Computed properties of Nb2VS6 (P-31m)

This crystal was built from VS2 (P-3m1) by replacing 66.7% of the V by Nb in an ordered pattern.

Our DFT code relaxed the cell in r2SCAN+D3(BJ), with our DFT code's soft PAW datasets, plane waves to 500 eV, Gaussian smearing of 0.1 eV. That geometry also served for the hybrid HSE06+D3(BJ) (our DFT code). A copy was also relaxed with rVV10 (our DFT code).

Computing times, on virtual CPUs of a shared AMD EPYC server
Method | k-points | One run
r2SCAN+D3(BJ) (our DFT code) | 6×6×5 | 57 s on 1 CPU
r2SCAN+D3(BJ) (GPAW) | 6×6×5 | not given
rVV10 (our DFT code) | 6×6×5 | 33 s on 1 CPU
TM (VASP) | 6×6×5 | not given
HISS (our DFT code) | 6×6×5 | 2.2 min on 6 CPUs
HSE06+D3(BJ) (our DFT code) | 6×6×5 | 2.7 min on 6 CPUs
PBEsol+DMFT (w2dynamics) | 6×6×6 | not given
One run is the wall time to compute the 9-atom cell from scratch, at fixed geometry with those k-points, plus any analysis of its bands, orbitals and charges, which differs between methods. DMFT's k-points and times are for primitive cells, which can have fewer atoms, and one run covers its bands and all the iterations of its loop.

r2SCAN+D3(BJ) tends to overstate a metal's moments. The formation energy's elemental references include the S8 molecule. HSE06+D3(BJ) tends to make a metal's bands too wide and its moments too large, so a GGA is often nearer to measurement. Bulk Nb2VS6 was computed with parallel spins. At its relaxed geometry under rVV10, the lower of two antiparallel starts ends within 15 meV per magnetic atom, so the true order is left open. That test may not hold for r2SCAN+D3(BJ), which finds much larger moments. A review of the runs doubts the spin moment per atom and formation energy from PBEsol (CP2K), as the run may have ended in a false, metastable or unconverged electronic or spin state.

Formation energy (eV/atom): r2SCAN+D3(BJ) gives −1.216, rVV10 gives −1.090
Spin moment per atom (μB): r2SCAN+D3(BJ) gives 0.25, HSE06+D3(BJ) gives 0.25, rVV10 gives 0.16
Volume per atom (Å³): r2SCAN+D3(BJ) gives 19.03, rVV10 gives 19.41
Bulk modulus (GPa): rVV10 gives 44

It has no band gap in r2SCAN+D3(BJ), and the states at the Fermi level are mainly V d, Nb d and S p. It has none in HSE06+D3(BJ) either. Local-orbital PBEsol in the program CP2K disagrees on the spin moment per atom, giving 0.00 μB. Dynamical mean-field theory (PBEsol+DMFT in w2dynamics; U = 3 eV and J = 0.48 eV on Nb d; U = 4.9 eV and J = 0.64 eV on V d; a static U of 3 eV on S p) describes the paramagnet at 600 K. Such results depend on U and J, and some true Mott insulators stay metals. The paramagnet is a metal whose quasiparticles are damped, so its mass enhancement is rough. It has a mass enhancement of 2.1 and unscreened d moments of up to 1.3 μB.

At 0 K, rVV10 finds no imaginary vibration at the zone centre. Its r2SCAN+D3(BJ) energy of mixing from VS2 and NbS2 in the P-3m1 structure is −12 meV/atom.

Trigonal, P-31m (No. 162), with a = 5.842 Å, c = 5.794 Å
S 6k (0, 0.3283, 0.254)
V 1a (0, 0, 0)
Nb 2c (1/3, 2/3, 0)